Relaxed structures: PdAuSn4Sb4

A uniaxial stress strained PdAuSn4Sb4 along [010]. Positive strain is tensile. Indices refer to the conventional cell of the ordered crystal (C222). The atoms and the rest of the lattice relaxed, so that the only stress is the imposed one.

PdAuSn4Sb4 (C222), unstable to distortion according to a learned potential, relaxed in PBE (SIESTA):
{"group": "C222", "cell": {"a": 6.609, "b": 12.023, "c": 6.69}, "sites": [["Au", "2c", 0, 0.5, 0.5], ["Pd", "2a", 0, 0, 0], ["Sb", "8l", 0.1754, 0.3718, 0.1585], ["Sn", "8l", 0.1596, 0.1304, 0.6708]]}

PdAuSn4Sb4 (C222), -1.2% uniaxial strain along [010], relaxed in PBEsol (VASP):
{"group": "C222", "cell": {"a": 6.46, "b": 11.648, "c": 6.537}, "sites": [["Au", "2c", 0, 0.5, 0.5], ["Pd", "2a", 0, 0, 0], ["Sb", "8l", 0.1713, 0.3726, 0.1595], ["Sn", "8l", 0.1573, 0.1309, 0.6707]]}

PdAuSn4Sb4 (C222), -1.2% uniaxial strain along [010], relaxed in PBE (SIESTA):
{"group": "C222", "cell": {"a": 6.642, "b": 11.879, "c": 6.71}, "sites": [["Au", "2c", 0, 0.5, 0.5], ["Pd", "2a", 0, 0, 0], ["Sb", "8l", 0.1741, 0.3721, 0.1583], ["Sn", "8l", 0.158, 0.1303, 0.6707]]}

PdAuSn4Sb4 (C222), +1.2% uniaxial strain along [010], relaxed in PBEsol (VASP):
{"group": "C222", "cell": {"a": 6.409, "b": 11.931, "c": 6.497}, "sites": [["Au", "2c", 0, 0.5, 0.5], ["Pd", "2a", 0, 0, 0], ["Sb", "8l", 0.1745, 0.3721, 0.1597], ["Sn", "8l", 0.1612, 0.1309, 0.6708]]}

PdAuSn4Sb4 (C222), +1.2% uniaxial strain along [010], relaxed in PBE (SIESTA):
{"group": "C222", "cell": {"a": 6.582, "b": 12.167, "c": 6.669}, "sites": [["Au", "2c", 0, 0.5, 0.5], ["Pd", "2a", 0, 0, 0], ["Sb", "8l", 0.1768, 0.3715, 0.1586], ["Sn", "8l", 0.1613, 0.1305, 0.6712]]}

PdAuSn4Sb4 (C222), +2.4% uniaxial strain along [010], relaxed in PBEsol (VASP):
{"group": "C222", "cell": {"a": 6.388, "b": 12.072, "c": 6.475}, "sites": [["Au", "2c", 0, 0.5, 0.5], ["Pd", "2a", 0, 0, 0], ["Sb", "8l", 0.1761, 0.3719, 0.1599], ["Sn", "8l", 0.163, 0.1309, 0.671]]}

PdAuSn4Sb4 (C222), +2.4% uniaxial strain along [010], relaxed in PBE (SIESTA):
{"group": "C222", "cell": {"a": 6.562, "b": 12.312, "c": 6.645}, "sites": [["Au", "2c", 0, 0.5, 0.5], ["Pd", "2a", 0, 0, 0], ["Sb", "8l", 0.1783, 0.3711, 0.1588], ["Sn", "8l", 0.163, 0.1304, 0.6717]]}

PdAuSn4Sb4 (C222), +2.4% uniaxial strain along [010], other dimensions held, relaxed in PBEsol (VASP):
{"group": "C222", "cell": {"a": 6.433, "b": 12.072, "c": 6.518}, "sites": [["Au", "2c", 0, 0.5, 0.5], ["Pd", "2a", 0, 0, 0], ["Sb", "8l", 0.1763, 0.3724, 0.1593], ["Sn", "8l", 0.1629, 0.1301, 0.6711]]}

PdAuSn4Sb4 (C222), +2.4% uniaxial strain along [010], other dimensions held, relaxed in PBE (SIESTA):
{"group": "C222", "cell": {"a": 6.608, "b": 12.312, "c": 6.692}, "sites": [["Au", "2c", 0, 0.5, 0.5], ["Pd", "2a", 0, 0, 0], ["Sb", "8l", 0.1785, 0.3717, 0.1584], ["Sn", "8l", 0.163, 0.1297, 0.672]]}
